Relaxed structures: Bi2Te2S

Shear strain was applied to Bi2Te2S between [1-100] and [0001]. The strain is the decrease of the right angle between them, in hundredths of a radian. Only the atoms relaxed in the strained cells.

Bi2Te2S (R-3m), +1.12% shear strain between [1-100] and [0001], relaxed in rVV10 (our DFT code):
{"group": "C2/m", "cell": {"a": 7.514, "b": 4.338, "c": 10.341, "beta": 103.37}, "sites": [["Bi", "4i", 0.1101, 0.5, 0.8255], ["S", "2a", 0, 0, 0], ["Te", "4i", 0.2193, 0, 0.6462]]}

Bi2Te2S (R-3m), +1.12% shear strain between [1-100] and [0001], relaxed in r2SCAN+rVV10 (our DFT code, second run):
{"group": "C2/m", "cell": {"a": 7.373, "b": 4.257, "c": 10.411, "beta": 103.01}, "sites": [["Bi", "4i", 0.1118, 0.5, 0.8293], ["S", "2a", 0, 0, 0], ["Te", "4i", 0.2225, 0, 0.6544]]}

Bi2Te2S (R-3m), +1.12% shear strain between [1-100] and [0001], relaxed in LDA (CP2K):
{"group": "C2/m", "cell": {"a": 7.321, "b": 4.227, "c": 10.021, "beta": 103.45}, "sites": [["Bi", "4i", 0.1101, 0.5, 0.8261], ["S", "2a", 0, 0, 0], ["Te", "4i", 0.2184, 0, 0.6441]]}

Bi2Te2S (R-3m), +2.25% shear strain between [1-100] and [0001], relaxed in r2SCAN+rVV10 (our DFT code):
{"group": "C2/m", "cell": {"a": 7.373, "b": 4.257, "c": 10.384, "beta": 102.4}, "sites": [["Bi", "4i", 0.1141, 0.5, 0.8294], ["S", "2a", 0, 0, 0], ["Te", "4i", 0.2272, 0, 0.6545]]}

Bi2Te2S (R-3m), +2.25% shear strain between [1-100] and [0001], relaxed in rVV10 (our DFT code):
{"group": "C2/m", "cell": {"a": 7.514, "b": 4.338, "c": 10.314, "beta": 102.76}, "sites": [["Bi", "4i", 0.1121, 0.5, 0.8256], ["S", "2a", 0, 0, 0], ["Te", "4i", 0.2236, 0, 0.6464]]}

Bi2Te2S (R-3m), +2.25% shear strain between [1-100] and [0001], relaxed in LDA (CP2K):
{"group": "C2/m", "cell": {"a": 7.322, "b": 4.227, "c": 9.995, "beta": 102.84}, "sites": [["Bi", "4i", 0.1121, 0.5, 0.8264], ["S", "2a", 0, 0, 0], ["Te", "4i", 0.2227, 0, 0.6443]]}

Bi2Te2S (R-3m), +3.38% shear strain between [1-100] and [0001], relaxed in r2SCAN+rVV10 (our DFT code):
{"group": "C2/m", "cell": {"a": 7.374, "b": 4.257, "c": 10.358, "beta": 101.78}, "sites": [["Bi", "4i", 0.1165, 0.5, 0.8296], ["S", "2a", 0, 0, 0], ["Te", "4i", 0.2322, 0, 0.6547]]}

Bi2Te2S (R-3m), +3.38% shear strain between [1-100] and [0001], relaxed in rVV10 (our DFT code):
{"group": "C2/m", "cell": {"a": 7.515, "b": 4.338, "c": 10.287, "beta": 102.15}, "sites": [["Bi", "4i", 0.1144, 0.5, 0.8258], ["S", "2a", 0, 0, 0], ["Te", "4i", 0.2282, 0, 0.6467]]}

Bi2Te2S (R-3m), +3.38% shear strain between [1-100] and [0001], relaxed in LDA (VASP):
{"group": "C2/m", "cell": {"a": 7.317, "b": 4.224, "c": 9.889, "beta": 102.33}, "sites": [["Bi", "4i", 0.1144, 0.5, 0.8261], ["S", "2a", 0, 0, 0], ["Te", "4i", 0.2262, 0, 0.6414]]}
